Hexagonal FeBNP from first principles

The starting structure is that of BN (P6_3/mmc), with half of the B replaced by Fe and half of the N replaced by P in one ordered arrangement.

Structure relaxed by rev-vdW-DF2 in the program VASP. Also run on that structure: SCAN (GPAW). Relaxed separately: LDA (GPAW).

Computing times, on virtual CPUs of a shared server
Method | k-points | One run
rev-vdW-DF2 (VASP) | 14×14×7 | not given
LDA (GPAW) | 14×14×7 | 4 min on 2 CPUs
SCAN (GPAW) | 14×14×7 | 4.6 min on 6 CPUs
One run is the wall time to compute the 4-atom cell from scratch, at fixed geometry with those k-points, plus any analysis of its bands, orbitals and charges, which differs between methods.

A machine-learned potential finds that this structure, once disturbed, distorts and gains at least 162 meV per atom. The density of states is a broadened average over interpolated bands, and can be 20% or more from the value at the Fermi level itself. The formation energy's elemental references include orthorhombic P. The Fermi velocity is from interpolated bands, which at times puts it 10 to 20% too low. Bulk FeBNP was computed with parallel spins. At its relaxed geometry under rev-vdW-DF2, the lower of two antiparallel starts ends about 70 meV per magnetic atom lower, so the moment, gap and stability given are not the ground state's.

The crystal is hexagonal (P-6m2). Its primitive cell in POSCAR format:
FeBNP
1.0
3.1521 0 0
-1.576 2.7298 0
0 0 5.4555
B N P Fe
1 1 1 1
Direct
0 0 0.5
0.6667 0.3333 0
0.3333 0.6667 0.5
0 0 0

In rev-vdW-DF2 it is unstable against its elements.

Property | Method and value
Formation energy (eV/atom) | rev-vdW-DF2 gives 0.195, LDA gives 0.137
Spin moment per atom (μB) | rev-vdW-DF2 gives 0.34, SCAN gives 0.93, LDA gives 0.31
Volume per atom (Å³) | rev-vdW-DF2 gives 11.74, LDA gives 10.76
Density of states at E_F (states/eV per atom) | rev-vdW-DF2 gives 0.52, SCAN gives 0.45, LDA gives 0.60
Mean Fermi velocity (10⁵ m/s) | rev-vdW-DF2 gives 3.4, SCAN gives 4.0, LDA gives 2.8

It has no band gap in rev-vdW-DF2, and the states at the Fermi level are mainly Fe d.